Relaxed structures: In5P4As

One point defect at a time was put into In5P4As: As-on-P antisite; In vacancy (next to 1 As and 3 P). The perfect cell has 30 atoms. Its lattice was held, and the atoms relaxed.

A neutral As-on-P antisite in In5P4As (I-4), 30-atom cell, relaxed in r2SCAN (VASP):
30
Lattice="0 9.3993 0 9.3993 0 0 -4.6996 -4.6996 -8.918" pbc="T T T"
In -3.75 2.777 -7.474
In 3.787 -2.762 -7.44
In -1.904 -0.953 -7.391
In 1.916 0.96 -7.39
In -0.047 4.679 -7.399
P -0.945 -2.826 -5.937
P 2.845 -0.927 -5.937
P -2.835 0.938 -5.946
P 0.928 2.823 -5.937
As 4.705 4.689 -5.938
In 0.97 -1.919 -4.507
In 4.704 0.011 -4.452
In -0.965 1.904 -4.492
In 2.772 3.744 -4.425
In 6.614 5.661 -4.419
As 0.011 -0.009 -2.979
P 3.749 1.875 -2.98
P 7.544 3.768 -2.982
P 1.864 5.639 -2.973
P 5.629 7.529 -2.98
In 5.64 2.831 -1.562
In 0.007 4.689 -1.486
In 3.733 6.624 -1.526
In 7.504 8.392 -1.476
In 1.916 0.96 -1.445
As 6.564 0.94 0
P 0.96 2.839 0.001
As 4.698 4.719 -0.001
P 8.463 6.542 0
P 2.815 8.458 0

A neutral As-on-P antisite in In5P4As (I-4), 30-atom cell, relaxed in PBEsol (VASP):
30
Lattice="0 9.3641 0 9.3641 0 0 -4.682 -4.682 -8.8848" pbc="T T T"
In -3.736 2.765 -7.45
In 3.776 -2.75 -7.413
In -1.896 -0.95 -7.361
In 1.91 0.957 -7.359
In -0.049 4.661 -7.369
P -0.942 -2.816 -5.913
P 2.836 -0.924 -5.914
P -2.827 0.936 -5.925
P 0.925 2.813 -5.915
As 4.688 4.671 -5.915
In 0.969 -1.914 -4.493
In -0.963 1.897 -4.478
In 4.687 0.012 -4.435
In 2.759 3.729 -4.407
In 6.591 5.64 -4.4
As 0.011 -0.01 -2.969
P 3.733 1.867 -2.97
P 7.518 3.754 -2.972
P 1.857 5.618 -2.961
P 5.607 7.501 -2.97
In 5.619 2.822 -1.561
In 0.007 4.67 -1.481
In 3.718 6.603 -1.523
In 7.475 8.357 -1.47
In 1.91 0.958 -1.438
As 6.538 0.938 0
P 0.959 2.83 0.001
As 4.681 4.703 -0.001
P 8.431 6.515 0
P 2.805 8.426 0

A neutral In vacancy (next to 1 As and 3 P) in In5P4As (I-4), 30-atom cell, spin-polarized, relaxed in r2SCAN (VASP):
29
Lattice="0 9.3993 0 9.3993 0 0 -4.6996 -4.6996 -8.918" pbc="T T T"
As -0.257 -0.136 -8.722
In 3.773 -2.781 -7.476
In -3.731 2.768 -7.506
In 1.814 0.908 -7.449
In -0.008 4.768 -7.385
P -0.973 -2.686 -6.054
P 2.844 -0.935 -5.958
P 0.949 2.839 -5.956
P -2.832 0.981 -5.91
As 4.73 4.689 -5.939
In 0.939 -1.935 -4.56
In 4.715 -0.044 -4.457
In -0.937 1.929 -4.482
In 6.69 5.709 -4.482
In 2.796 3.727 -4.421
As 0.029 -0.005 -2.972
P 3.812 1.864 -2.982
P 7.52 3.789 -2.968
P 1.886 5.651 -2.988
P 5.644 7.492 -2.954
In 1.976 0.942 -1.451
In 0.02 4.719 -1.505
In 3.776 6.521 -1.457
In 7.491 8.447 -1.451
In 5.625 2.872 -1.447
P 0.939 2.818 -0.062
P 6.577 0.951 -0.009
P 8.431 6.549 -0.001
P 2.875 8.443 -0.001

A neutral In vacancy (next to 1 As and 3 P) in In5P4As (I-4), 30-atom cell, spin-polarized, relaxed in PBEsol (VASP) (doubtful):
29
Lattice="0 9.3641 0 9.3641 0 0 -4.682 -4.682 -8.8848" pbc="T T T"
P 3.706 1.834 -8.872
P -1.854 3.749 -8.873
P -3.549 -1.758 -8.799
As -0.351 -0.174 -8.628
In 3.822 -2.729 -7.51
In 1.783 0.902 -7.414
In -3.707 2.699 -7.409
In -0.003 4.749 -7.362
P -0.957 -2.641 -6.061
P -2.714 0.777 -6.065
P 2.844 -0.934 -5.945
P 0.92 2.827 -5.922
As 4.704 4.687 -5.939
In 0.946 -1.904 -4.535
In 4.76 -0.01 -4.511
In -1.02 1.896 -4.521
In 6.661 5.706 -4.477
In 2.781 3.723 -4.407
As 0.017 0.024 -2.961
P 3.788 1.851 -2.981
P 7.475 3.773 -2.954
P 1.846 5.618 -2.96
P 5.602 7.471 -2.942
In 1.932 1.005 -1.406
In 5.58 2.845 -1.446
In 0.017 4.638 -1.447
In 3.721 6.52 -1.439
In 7.461 8.405 -1.447
P 6.564 0.956 -0.006
